Relaxed structures: SnSb2Se2Te2

Sheets with different numbers of (0001) layers were taken from layered SnSb2Se2Te2, stacked as in the bulk. Indices refer to the conventional cell of the ordered crystal (R3m). Each sheet stands free in vacuum, and its atoms and in-plane lattice relaxed.

A sheet of SnSb2Se2Te2 (R3m), 2 layers, relaxed in PBE+D3(BJ) (VASP):
14
Lattice="4.1875 0 0 -2.0938 3.6265 0 0 0 36.7658" pbc="T T F"
Te 0 0 6.433
Sb 2.094 1.209 8.168
Se 0 2.418 9.957
Sb 0 0 11.686
Se 2.094 1.209 13.197
Sn 0 2.418 15.315
Te 0 0 16.994
Te 2.094 1.209 19.76
Sb 0 2.418 21.502
Se 0 0 23.298
Sb 2.094 1.209 25.031
Se 0 2.418 26.544
Sn 0 0 28.695
Te 2.094 1.209 30.359
